Relaxed structures: GeSi2

Biaxial strain was applied to GeSi2 in the (001) plane. Positive strain is tensile. The atoms and the rest of the lattice relaxed, so that the only stress is the imposed one.

GeSi2 (Imm2), relaxed in PW91 (GPAW):
{"group": "Imm2", "cell": {"a": 3.936, "b": 11.793, "c": 5.555}, "sites": [["Ge", "4d", 0, 0.1662, 0.4998], ["Si", "2a", 0, 0, 0.7583], ["Si", "2b", 0, 0.5, 0.4999], ["Si", "4d", 0, 0.3362, 0.7461]]}

GeSi2 (Imm2), -0.8% biaxial strain in the (001) plane, relaxed in PBEsol (VASP):
{"group": "Imm2", "cell": {"a": 3.866, "b": 11.578, "c": 5.531}, "sites": [["Ge", "4d", 0, 0.3338, 0.5001], ["Si", "2a", 0, 0, 0.5002], ["Si", "2b", 0, 0.5, 0.2434], ["Si", "4d", 0, 0.1644, 0.2531]]}

GeSi2 (Imm2), -0.8% biaxial strain in the (001) plane, relaxed in r2SCAN (VASP):
{"group": "Imm2", "cell": {"a": 3.868, "b": 11.589, "c": 5.534}, "sites": [["Ge", "4d", 0, 0.3337, 0.4999], ["Si", "2a", 0, 0, 0.4999], ["Si", "2b", 0, 0.5, 0.7566], ["Si", "4d", 0, 0.1644, 0.7469]]}

GeSi2 (Imm2), -0.8% biaxial strain in the (001) plane, relaxed in LDA (CP2K):
{"group": "Imm2", "cell": {"a": 3.828, "b": 11.467, "c": 5.476}, "sites": [["Ge", "4d", 0, 0.1663, 0.4998], ["Si", "2a", 0, 0, 0.7559], ["Si", "2b", 0, 0.5, 0.4999], ["Si", "4d", 0, 0.3354, 0.7473]]}

GeSi2 (Imm2), +0.8% biaxial strain in the (001) plane, relaxed in PBEsol (VASP):
{"group": "Imm2", "cell": {"a": 3.928, "b": 11.765, "c": 5.462}, "sites": [["Ge", "4d", 0, 0.1663, 0.4998], ["Si", "2a", 0, 0, 0.7568], ["Si", "2b", 0, 0.5, 0.4999], ["Si", "4d", 0, 0.3356, 0.7468]]}

GeSi2 (Imm2), +0.8% biaxial strain in the (001) plane, relaxed in r2SCAN (VASP):
{"group": "Imm2", "cell": {"a": 3.93, "b": 11.776, "c": 5.472}, "sites": [["Ge", "4d", 0, 0.3337, 0.4998], ["Si", "2a", 0, 0, 0.5], ["Si", "2b", 0, 0.5, 0.7568], ["Si", "4d", 0, 0.1643, 0.7468]]}

GeSi2 (Imm2), +0.8% biaxial strain in the (001) plane, relaxed in LDA (CP2K):
{"group": "Imm2", "cell": {"a": 3.89, "b": 11.652, "c": 5.411}, "sites": [["Ge", "4d", 0, 0.3337, 0.4997], ["Si", "2a", 0, 0, 0.5], ["Si", "2b", 0, 0.5, 0.7562], ["Si", "4d", 0, 0.1646, 0.7471]]}

GeSi2 (Imm2), +1.6% biaxial strain in the (001) plane, relaxed in PBEsol (VASP):
{"group": "Imm2", "cell": {"a": 3.959, "b": 11.858, "c": 5.428}, "sites": [["Ge", "4d", 0, 0.3337, 0.4998], ["Si", "2a", 0, 0, 0.5], ["Si", "2b", 0, 0.5, 0.757], ["Si", "4d", 0, 0.1644, 0.7468]]}

GeSi2 (Imm2), +1.6% biaxial strain in the (001) plane, relaxed in PW91 (GPAW):
{"group": "Imm2", "cell": {"a": 3.999, "b": 11.982, "c": 5.49}, "sites": [["Ge", "4d", 0, 0.3338, 0.4998], ["Si", "2a", 0, 0, 0.5001], ["Si", "2b", 0, 0.5, 0.7585], ["Si", "4d", 0, 0.1638, 0.746]]}

GeSi2 (Imm2), +1.6% biaxial strain in the (001) plane, relaxed in r2SCAN (VASP):
{"group": "Imm2", "cell": {"a": 3.961, "b": 11.869, "c": 5.44}, "sites": [["Ge", "4d", 0, 0.1663, 0.4998], ["Si", "2a", 0, 0, 0.7569], ["Si", "2b", 0, 0.5, 0.5], ["Si", "4d", 0, 0.3357, 0.7467]]}

GeSi2 (Imm2), +1.6% biaxial strain in the (001) plane, relaxed in LDA (CP2K):
{"group": "Imm2", "cell": {"a": 3.921, "b": 11.744, "c": 5.378}, "sites": [["Ge", "4d", 0, 0.1663, 0.5003], ["Si", "2a", 0, 0, 0.2437], ["Si", "2b", 0, 0.5, 0.4999], ["Si", "4d", 0, 0.3354, 0.2529]]}

GeSi2 (Imm2), +1.6% biaxial strain in the (001) plane, other dimensions held, relaxed in PBEsol (VASP):
{"group": "Imm2", "cell": {"a": 3.959, "b": 11.858, "c": 5.497}, "sites": [["Ge", "4d", 0, 0.3337, 0.5002], ["Si", "2a", 0, 0, 0.5], ["Si", "2b", 0, 0.5, 0.2431], ["Si", "4d", 0, 0.1644, 0.2532]]}

GeSi2 (Imm2), +1.6% biaxial strain in the (001) plane, other dimensions held, relaxed in r2SCAN (VASP):
{"group": "Imm2", "cell": {"a": 3.961, "b": 11.869, "c": 5.503}, "sites": [["Ge", "4d", 0, 0.3337, 0.4998], ["Si", "2a", 0, 0, 0.5], ["Si", "2b", 0, 0.5, 0.7569], ["Si", "4d", 0, 0.1643, 0.7467]]}

GeSi2 (Imm2), +1.6% biaxial strain in the (001) plane, other dimensions held, relaxed in LDA (CP2K):
{"group": "Imm2", "cell": {"a": 3.921, "b": 11.744, "c": 5.444}, "sites": [["Ge", "4d", 0, 0.1663, 0.5003], ["Si", "2a", 0, 0, 0.2437], ["Si", "2b", 0, 0.5, 0.4999], ["Si", "4d", 0, 0.3354, 0.2529]]}
